Relaxed structures: Zn3Ga5

In Zn3Ga5, every Ga atom was replaced by Al, Si or Ge. Each began in the structure of Zn3Ga5, and the atoms and the lattice relaxed within its symmetry.

Zn3Si5 (R-3m), unstable to distortion according to a learned potential, relaxed in PBEsol:
{"group": "R-3m", "cell": {"a": 6.39, "c": 10.55}, "sites": [["Si", "3a", 0, 0, 0], ["Si", "3b", 0, 0, 0.5], ["Si", "9e", 0, 0.5, 0], ["Zn", "9d", 0, 0.5, 0.5]]}

Zn3Ge5 (R-3m), unstable to distortion according to a learned potential, relaxed in PBEsol:
{"group": "R-3m", "cell": {"a": 6.658, "c": 11.049}, "sites": [["Ge", "3a", 0, 0, 0], ["Ge", "3b", 0, 0, 0.5], ["Ge", "9e", 0, 0.5, 0], ["Zn", "9d", 0, 0.5, 0.5]]}

Zn3Si5 (R-3m), held on the lattice of Zn3Ga5, relaxed in r2SCAN:
{"group": "R-3m", "cell": {"a": 6.242, "c": 11.891}, "sites": [["Si", "3a", 0, 0, 0], ["Si", "3b", 0, 0, 0.5], ["Si", "9e", 0, 0.5, 0], ["Zn", "9d", 0, 0.5, 0.5]]}

Zn3Si5 (R-3m), held on the lattice of Zn3Ga5, relaxed in PBEsol:
{"group": "R-3m", "cell": {"a": 6.191, "c": 11.921}, "sites": [["Si", "3a", 0, 0, 0], ["Si", "3b", 0, 0, 0.5], ["Si", "9e", 0, 0.5, 0], ["Zn", "9d", 0, 0.5, 0.5]]}
